Relaxed structures: KScSe2

In KScSe2, a fraction x of the K atoms was replaced by Na. Every composition used one cell of 12 atoms with 3 of these sites, and the atoms and the lattice relaxed.

KScSe2 (R3m), relaxed in r2SCAN (our DFT code):
{"group": "R3m", "cell": {"a": 3.978, "c": 22.994}, "sites": [["K", "3a", 0, 0, 0.9999], ["Sc", "3a", 0, 0, 0.8312], ["Se", "3a", 0, 0, 0.2298], ["Se", "3a", 0, 0, 0.4332]]}

KScSe2 (R3m), relaxed in LDA (CP2K):
{"group": "R3m", "cell": {"a": 3.889, "c": 22.428}, "sites": [["K", "3a", 0, 0, 0], ["Sc", "3a", 0, 0, 0.1688], ["Se", "3a", 0, 0, 0.5679], ["Se", "3a", 0, 0, 0.7691]]}

K2NaSc3Se6 (Cm), relaxed in PBEsol (our DFT code):
{"group": "Cm", "cell": {"a": 6.774, "b": 11.733, "c": 7.776, "beta": 106.88}, "sites": [["K", "4b", 0.4997, 0.1664, 0.9996], ["Na", "2a", 0.4991, 0.5, 0.0003], ["Sc", "2a", 0.1697, 0, 0.507], ["Sc", "4b", 0.1685, 0.333, 0.5061], ["Se", "2a", 0.076, 0.5, 0.7068], ["Se", "2a", 0.2723, 0.5, 0.3041], ["Se", "4b", 0.0657, 0.1645, 0.7069], ["Se", "4b", 0.2665, 0.1647, 0.3049]]}

K2NaSc3Se6 (Cm), relaxed in LDA (CP2K):
{"group": "Cm", "cell": {"a": 6.707, "b": 11.616, "c": 7.667, "beta": 106.95}, "sites": [["K", "4b", 0.4996, 0.1664, 0.9993], ["Na", "2a", 0.4999, 0.5, 0.0024], ["Sc", "2a", 0.1696, 0, 0.5068], ["Sc", "4b", 0.1685, 0.333, 0.5061], ["Se", "2a", 0.0761, 0.5, 0.7085], ["Se", "2a", 0.2711, 0.5, 0.302], ["Se", "4b", 0.0665, 0.1645, 0.7086], ["Se", "4b", 0.266, 0.1649, 0.3028]]}

KNa2Sc3Se6 (Cm), relaxed in PBEsol (our DFT code):
{"group": "Cm", "cell": {"a": 6.736, "b": 11.666, "c": 7.598, "beta": 107.2}, "sites": [["K", "2a", 0.1673, 0.5, 0.0009], ["Na", "4b", 0.167, 0.1669, 0.9999], ["Sc", "2a", 0.4989, 0, 0.4941], ["Sc", "4b", 0.4972, 0.3337, 0.4933], ["Se", "2a", 0.1029, 0, 0.2865], ["Se", "2a", 0.4051, 0.5, 0.7014], ["Se", "4b", 0.0916, 0.3309, 0.2868], ["Se", "4b", 0.3982, 0.1691, 0.702]]}

KNa2Sc3Se6 (Cm), relaxed in LDA (CP2K):
{"group": "Cm", "cell": {"a": 6.672, "b": 11.557, "c": 7.504, "beta": 107.27}, "sites": [["K", "2a", 0.1673, 0.5, 0.001], ["Na", "4b", 0.1664, 0.1666, 0], ["Sc", "2a", 0.499, 0, 0.4938], ["Sc", "4b", 0.4975, 0.3337, 0.4935], ["Se", "2a", 0.1019, 0, 0.2851], ["Se", "2a", 0.4053, 0.5, 0.7029], ["Se", "4b", 0.0915, 0.331, 0.2852], ["Se", "4b", 0.3991, 0.1688, 0.7034]]}

NaScSe2 (R3m), relaxed in r2SCAN (our DFT code):
{"group": "R3m", "cell": {"a": 3.904, "c": 21.248}, "sites": [["Na", "3a", 0, 0, 0.0003], ["Sc", "3a", 0, 0, 0.8311], ["Se", "3a", 0, 0, 0.2365], ["Se", "3a", 0, 0, 0.4262]]}

NaScSe2 (R3m), relaxed in PBEsol (our DFT code):
{"group": "R3m", "cell": {"a": 3.862, "c": 21.15}, "sites": [["Na", "3a", 0, 0, 0.0001], ["Sc", "3a", 0, 0, 0.8311], ["Se", "3a", 0, 0, 0.2365], ["Se", "3a", 0, 0, 0.4263]]}

NaScSe2 (R3m), relaxed in LDA (CP2K):
{"group": "R3m", "cell": {"a": 3.829, "c": 20.919}, "sites": [["Na", "3a", 0, 0, 0.0001], ["Sc", "3a", 0, 0, 0.8312], ["Se", "3a", 0, 0, 0.2368], ["Se", "3a", 0, 0, 0.426]]}
